Relaxed structures: Cs2Ni3S4

In Cs2Ni3S4, one S atom in 16 (site 1 of 2) was replaced by As, Se or Br. All runs used one cell of 36 atoms, in which the atoms and the lattice relaxed.

Cs2Ni3S4 (P63/mmc), relaxed in r2SCAN:
{"group": "P6_3/mmc", "cell": {"a": 5.847, "c": 15.253}, "sites": [["Cs", "4f", "1/3", "2/3", 0.5892], ["Ni", "6h", 0.1664, 0.3328, 0.25], ["S", "4e", 0, 0, 0.1571], ["S", "4f", "1/3", "2/3", 0.1568]]}

Cs2Ni3S4 (P63/mmc), relaxed in PBEsol:
{"group": "P6_3/mmc", "cell": {"a": 5.786, "c": 15.021}, "sites": [["Cs", "4f", "1/3", "2/3", 0.0925], ["Ni", "6h", 0.1666, 0.3331, 0.75], ["S", "4e", 0, 0, 0.1566], ["S", "4f", "1/3", "2/3", 0.6559]]}

Cs2Ni3S4 (P63/mmc), relaxed in r2SCAN+rVV10:
{"group": "P6_3/mmc", "cell": {"a": 5.81, "c": 14.949}, "sites": [["Cs", "4f", "1/3", "2/3", 0.0877], ["Ni", "6h", 0.1663, 0.3326, 0.75], ["S", "4e", 0, 0, 0.1547], ["S", "4f", "1/3", "2/3", 0.6549]]}

As substituting for S (site 1 of 2) in Cs2Ni3S4 (P63/mmc), 1 in 16, spin-polarized, relaxed in r2SCAN:
36
Lattice="5.851 0 0 -2.9255 5.0671 0 0 0 30.6882" pbc="T T T"
Cs 0 3.378 1.252
As 0 0 2.333
S 2.925 1.689 2.404
Ni 1.502 0.867 3.869
Ni 4.349 0.867 3.869
Ni 2.925 3.333 3.869
S 0 0 5.182
S 2.925 1.689 5.401
Cs 0 3.378 6.348
Cs 2.925 1.689 9.116
S 0 0 10.146
S 0 3.378 10.14
Ni 0 1.687 11.561
Ni -1.465 4.224 11.561
Ni 1.465 4.224 11.561
S 0 0 12.978
S 0 3.378 12.981
Cs 2.925 1.689 14.009
Cs 0 3.378 16.723
S 0 0 17.755
S 2.925 1.689 17.751
Ni 1.461 0.843 19.171
Ni 4.39 0.843 19.171
Ni 2.925 3.38 19.171
S 0 0 20.587
S 2.925 1.689 20.593
Cs 0 3.378 21.622
Cs 2.925 1.689 24.35
S 0 0 25.391
S 0 3.378 25.384
Ni 0 1.687 26.806
Ni -1.465 4.224 26.806
Ni 1.465 4.224 26.806
S 0 0 28.223
S 0 3.378 28.227
Cs 2.925 1.689 29.268

As substituting for S (site 1 of 2) in Cs2Ni3S4 (P63/mmc), 1 in 16, spin-polarized, relaxed in PBEsol (doubtful):
36
Lattice="5.7844 0 0 -2.8922 5.0095 0 0 0 30.2059" pbc="T T T"
Cs 0 3.34 1.286
As 0 0 2.288
S 2.892 1.67 2.336
Ni 1.501 0.867 3.818
Ni 4.283 0.867 3.818
Ni 2.892 3.276 3.818
S 0 0 5.102
S 2.892 1.67 5.338
Cs 0 3.34 6.198
Cs 2.892 1.67 9.006
S 0 0 9.961
S 0 3.34 9.953
Ni 0 1.669 11.366
Ni -1.447 4.175 11.366
Ni 1.447 4.175 11.366
S 0 0 12.771
S 0 3.34 12.779
Cs 2.892 1.67 13.736
Cs 0 3.34 16.506
S 0 0 17.474
S 2.892 1.67 17.465
Ni 1.445 0.834 18.878
Ni 4.339 0.834 18.878
Ni 2.892 3.341 18.878
S 0 0 20.282
S 2.892 1.67 20.292
Cs 0 3.34 21.246
Cs 2.892 1.67 24.017
S 0 0 24.985
S 0 3.34 24.975
Ni 0 1.669 26.389
Ni -1.447 4.175 26.389
Ni 1.447 4.175 26.389
S 0 0 27.792
S 0 3.34 27.802
Cs 2.892 1.67 28.766

As substituting for S (site 1 of 2) in Cs2Ni3S4 (P63/mmc), 1 in 16, spin-polarized, relaxed in r2SCAN+rVV10:
36
Lattice="5.8118 0 0 -2.9059 5.0332 0 0 0 30.07" pbc="T T T"
Cs 0 3.355 1.204
As 0 0 2.238
S 2.906 1.678 2.32
Ni 1.488 0.859 3.785
Ni 4.324 0.859 3.785
Ni 2.906 3.315 3.785
S 0 0 5.114
S 2.906 1.678 5.313
Cs 0 3.355 6.242
Cs 2.906 1.678 8.905
S 0 0 9.896
S 0 3.355 9.897
Ni 0 1.675 11.32
Ni -1.456 4.196 11.32
Ni 1.456 4.196 11.32
S 0 0 12.742
S 0 3.355 12.742
Cs 2.906 1.678 13.749
Cs 0 3.355 16.375
S 0 0 17.378
S 2.906 1.678 17.378
Ni 1.45 0.837 18.801
Ni 4.362 0.837 18.801
Ni 2.906 3.359 18.801
S 0 0 20.226
S 2.906 1.678 20.222
Cs 0 3.355 21.223
Cs 2.906 1.678 23.84
S 0 0 24.838
S 0 3.355 24.84
Ni 0 1.674 26.262
Ni -1.456 4.196 26.262
Ni 1.456 4.196 26.262
S 0 0 27.686
S 0 3.355 27.683
Cs 2.906 1.678 28.704

Se substituting for S (site 1 of 2) in Cs2Ni3S4 (P63/mmc), 1 in 16, relaxed in r2SCAN:
36
Lattice="5.8647 0 0 -2.9323 5.079 0 0 0 30.526" pbc="T T T"
Cs 0 3.386 1.322
Se 0 0 2.279
S 2.932 1.693 2.423
Ni 1.485 0.858 3.848
Ni 4.379 0.858 3.848
Ni 2.932 3.364 3.848
S 0 0 5.226
S 2.932 1.693 5.282
Cs 0 3.386 6.28
Cs 2.932 1.693 9.025
S 0 3.386 10.049
S 0 0 10.055
Ni 0 1.691 11.468
Ni -1.468 4.234 11.468
Ni 1.468 4.234 11.468
S 0 0 12.883
S 0 3.386 12.888
Cs 2.932 1.693 13.906
Cs 0 3.386 16.633
S 0 0 17.667
S 2.932 1.693 17.661
Ni 1.464 0.845 19.08
Ni 4.401 0.845 19.08
Ni 2.932 3.389 19.08
S 0 0 20.495
S 2.932 1.693 20.5
Cs 0 3.386 21.516
Cs 2.932 1.693 24.242
S 0 0 25.272
S 0 3.386 25.267
Ni 0 1.69 26.686
Ni -1.468 4.234 26.686
Ni 1.468 4.234 26.686
S 0 0 28.1
S 0 3.386 28.106
Cs 2.932 1.693 29.142

Se substituting for S (site 1 of 2) in Cs2Ni3S4 (P63/mmc), 1 in 16, relaxed in PBEsol:
36
Lattice="5.8028 0 0 -2.9014 5.0254 0 0 0 29.972" pbc="T T T"
Cs 0 3.35 1.339
Se 0 0 2.206
S 2.901 1.675 2.349
Ni 1.47 0.849 3.769
Ni 4.333 0.849 3.769
Ni 2.901 3.328 3.769
S 0 0 5.133
S 2.901 1.675 5.191
Cs 0 3.35 6.115
Cs 2.901 1.675 8.897
S 0 3.35 9.844
S 0 0 9.853
Ni 0 1.674 11.254
Ni -1.452 4.189 11.254
Ni 1.452 4.189 11.254
S 0 0 12.655
S 0 3.35 12.663
Cs 2.901 1.675 13.607
Cs 0 3.35 16.374
S 0 0 17.332
S 2.901 1.675 17.324
Ni 1.45 0.837 18.733
Ni 4.353 0.837 18.733
Ni 2.901 3.352 18.733
S 0 0 20.134
S 2.901 1.675 20.143
Cs 0 3.35 21.088
Cs 2.901 1.675 23.86
S 0 0 24.819
S 0 3.35 24.811
Ni 0 1.674 26.22
Ni -1.452 4.189 26.22
Ni 1.452 4.189 26.22
S 0 0 27.622
S 0 3.35 27.629
Cs 2.901 1.675 28.581

Se substituting for S (site 1 of 2) in Cs2Ni3S4 (P63/mmc), 1 in 16, relaxed in r2SCAN+rVV10:
36
Lattice="5.8271 0 0 -2.9136 5.0464 0 0 0 29.8843" pbc="T T T"
Cs 0 3.364 1.271
Se 0 0 2.18
S 2.914 1.682 2.331
Ni 1.474 0.851 3.757
Ni 4.353 0.851 3.757
Ni 2.914 3.344 3.757
S 0 0 5.143
S 2.914 1.682 5.19
Cs 0 3.364 6.164
Cs 2.914 1.682 8.802
S 0 0 9.794
S 0 3.364 9.795
Ni 0 1.679 11.215
Ni -1.46 4.207 11.215
Ni 1.46 4.207 11.215
S 0 0 12.636
S 0 3.364 12.635
Cs 2.914 1.682 13.63
Cs 0 3.364 16.258
S 0 0 17.256
S 2.914 1.682 17.257
Ni 1.454 0.839 18.677
Ni 4.373 0.839 18.677
Ni 2.914 3.367 18.677
S 0 0 20.097
S 2.914 1.682 20.098
Cs 0 3.364 21.095
Cs 2.914 1.682 23.726
S 0 0 24.729
S 0 3.364 24.728
Ni 0 1.679 26.148
Ni -1.46 4.207 26.148
Ni 1.46 4.207 26.148
S 0 0 27.569
S 0 3.364 27.567
Cs 2.914 1.682 28.576

Br substituting for S (site 1 of 2) in Cs2Ni3S4 (P63/mmc), 1 in 16, spin-polarized, relaxed in r2SCAN:
36
Lattice="5.8693 0 0 -2.9347 5.083 0 0 0 30.4937" pbc="T T T"
Cs 0 3.389 1.298
Br 0 0 1.957
S 2.935 1.694 2.401
Ni 1.513 0.874 3.894
Ni 4.356 0.874 3.894
Ni 2.935 3.336 3.894
S 0 0 5.221
S 2.935 1.694 5.298
Cs 0 3.389 6.305
Cs 2.935 1.694 9.028
S 0 3.389 10.049
S 0 0 10.051
Ni 0 1.691 11.466
Ni -1.47 4.237 11.466
Ni 1.47 4.237 11.466
S 0 0 12.88
S 0 3.389 12.884
Cs 2.935 1.694 13.903
Cs 0 3.389 16.634
S 2.935 1.694 17.646
S 0 0 17.651
Ni 1.465 0.846 19.065
Ni 4.405 0.846 19.065
Ni 2.935 3.392 19.065
S 0 0 20.48
S 2.935 1.694 20.482
Cs 0 3.389 21.503
Cs 2.935 1.694 24.231
S 0 0 25.241
S 0 3.389 25.238
Ni 0 1.692 26.655
Ni -1.47 4.237 26.655
Ni 1.47 4.237 26.655
S 0 0 28.067
S 0 3.389 28.074
Cs 2.935 1.694 29.124

Br substituting for S (site 1 of 2) in Cs2Ni3S4 (P63/mmc), 1 in 16, spin-polarized, relaxed in PBEsol:
36
Lattice="5.7999 0 0 -2.9 5.0229 0 0 0 29.993" pbc="T T T"
Cs 0 3.349 1.314
Br 0 0 1.928
S 2.9 1.674 2.337
Ni 1.487 0.859 3.823
Ni 4.313 0.859 3.823
Ni 2.9 3.305 3.823
S 0 0 5.153
S 2.9 1.674 5.208
Cs 0 3.349 6.164
Cs 2.9 1.674 8.914
S 0 0 9.864
S 0 3.349 9.858
Ni 0 1.673 11.267
Ni -1.451 4.187 11.267
Ni 1.451 4.187 11.267
S 0 0 12.668
S 0 3.349 12.677
Cs 2.9 1.674 13.625
Cs 0 3.349 16.391
S 0 0 17.35
S 2.9 1.674 17.341
Ni 1.449 0.837 18.751
Ni 4.351 0.837 18.751
Ni 2.9 3.35 18.751
S 0 0 20.152
S 2.9 1.674 20.161
Cs 0 3.349 21.11
Cs 2.9 1.674 23.877
S 0 0 24.834
S 0 3.349 24.825
Ni 0 1.673 26.236
Ni -1.451 4.186 26.236
Ni 1.451 4.186 26.236
S 0 0 27.638
S 0 3.349 27.645
Cs 2.9 1.674 28.61

Br substituting for S (site 1 of 2) in Cs2Ni3S4 (P63/mmc), 1 in 16, spin-polarized, relaxed in r2SCAN+rVV10:
36
Lattice="5.8282 0 0 -2.9141 5.0474 0 0 0 30.0253" pbc="T T T"
Cs 0 3.365 1.247
Br 0 0 1.866
S 2.914 1.682 2.307
Ni 1.499 0.865 3.798
Ni 4.329 0.865 3.798
Ni 2.914 3.316 3.798
S 0 0 5.132
S 2.914 1.682 5.206
Cs 0 3.365 6.205
Cs 2.914 1.682 8.853
S 0 0 9.864
S 0 3.365 9.859
Ni 0 1.68 11.281
Ni -1.459 4.207 11.281
Ni 1.459 4.207 11.281
S 0 0 12.701
S 0 3.365 12.703
Cs 2.914 1.682 13.704
Cs 0 3.365 16.354
S 0 0 17.362
S 2.914 1.682 17.361
Ni 1.455 0.84 18.782
Ni 4.373 0.84 18.782
Ni 2.914 3.367 18.782
S 0 0 20.198
S 2.914 1.682 20.204
Cs 0 3.365 21.206
Cs 2.914 1.682 23.856
S 0 0 24.865
S 0 3.365 24.859
Ni 0 1.68 26.281
Ni -1.46 4.208 26.281
Ni 1.46 4.208 26.281
S 0 0 27.702
S 0 3.365 27.7
Cs 2.914 1.682 28.717
